Relaxed structures: Ti2NiAs

Films of Ti2NiAs with (010) faces were cut to different thicknesses. Each has the bulk's composition, and bare surfaces. Indices refer to the conventional cell of the ordered crystal (P21/m). The in-plane lattice was held at the bulk's, and all atoms relaxed.

The (010) surface of Ti2NiAs (P21/m), 3.6 Å film, relaxed in r2SCAN:
8
Lattice="7.0858 0.0587 0 -1.7316 4.6838 0 0 0 14.7861" pbc="T T F"
As 4.304 1.689 6.216
Ti 2.695 3.729 6.648
Ni -0.144 4.242 6.675
Ti -0.028 1.437 6.753
Ti 5.382 3.305 8.034
Ni 5.498 0.501 8.111
Ti 2.659 1.014 8.138
As 1.05 3.053 8.57

The (010) surface of Ti2NiAs (P21/m), 3.6 Å film, relaxed in PBEsol:
8
Lattice="6.9956 0.0001 0 -1.748 4.6462 0 0 0 14.7861" pbc="T T F"
As 4.272 1.572 6.19
Ti 2.612 3.579 6.615
Ni -0.099 4.241 6.681
Ti -0.009 1.431 6.802
Ti 5.257 3.216 7.984
Ni 5.346 0.405 8.105
Ti 2.636 1.067 8.171
As 0.975 3.075 8.596

The (010) surface of Ti2NiAs (P21/m), 5.4 Å film, relaxed in r2SCAN:
12
Lattice="7.0858 0.0587 0 -1.7316 4.6838 0 0 0 16.5721" pbc="T T F"
As 4.358 1.632 6.263
Ti -0.043 1.342 6.702
Ti 2.848 3.709 6.747
Ni -0.211 4.168 6.708
Ni 5.436 0.802 8.286
Ti 2.747 0.963 8.286
As 1.076 2.925 8.286
Ti 5.27 3.419 8.286
Ti 2.848 3.709 9.825
Ti -0.043 1.342 9.87
Ni -0.211 4.168 9.864
As 4.358 1.632 10.309

The (010) surface of Ti2NiAs (P21/m), 5.4 Å film, relaxed in PBEsol:
12
Lattice="6.9956 0.0001 0 -1.748 4.6462 0 0 0 16.5721" pbc="T T F"
As 4.261 1.591 6.267
Ni -0.185 4.094 6.632
Ti -0.044 1.297 6.711
Ti 2.791 3.659 6.742
Ni 5.306 0.78 8.286
Ti 2.65 0.923 8.286
As 1.029 2.89 8.286
Ti 5.201 3.372 8.286
Ti 2.791 3.659 9.83
Ti -0.044 1.297 9.861
Ni -0.185 4.094 9.94
As 4.261 1.591 10.305

The (010) surface of Ti2NiAs (P21/m), 7.1 Å film, relaxed in r2SCAN:
16
Lattice="7.0858 0.0587 0 -1.7316 4.6838 0 0 0 18.3582" pbc="T T F"
As 4.299 1.651 6.289
Ti -0.101 1.359 6.702
Ni -0.234 4.215 6.682
Ti 2.814 3.759 6.773
Ni 5.393 0.73 8.238
Ti 2.651 0.996 8.29
As 1.004 2.955 8.278
Ti 5.336 3.459 8.298
Ti 0.019 1.284 10.06
As 4.35 1.787 10.08
Ti 2.703 3.746 10.068
Ni -0.039 4.012 10.12
Ti 2.54 0.983 11.585
Ni 5.588 0.528 11.677
Ti 5.455 3.384 11.657
As 1.055 3.091 12.069

The (010) surface of Ti2NiAs (P21/m), 7.1 Å film, relaxed in PBEsol:
16
Lattice="6.9956 0.0001 0 -1.748 4.6462 0 0 0 18.3582" pbc="T T F"
As 4.236 1.595 6.29
Ni -0.184 4.143 6.628
Ti -0.059 1.334 6.685
Ti 2.723 3.664 6.758
Ni 5.316 0.684 8.218
Ti 2.59 0.959 8.3
As 0.955 2.905 8.319
Ti 5.252 3.393 8.27
As 4.293 1.741 10.04
Ti -0.005 1.253 10.088
Ti 2.657 3.687 10.058
Ni -0.069 3.962 10.141
Ti 2.525 0.982 11.6
Ni 5.432 0.504 11.73
Ti 5.307 3.313 11.673
As 1.011 3.051 12.069
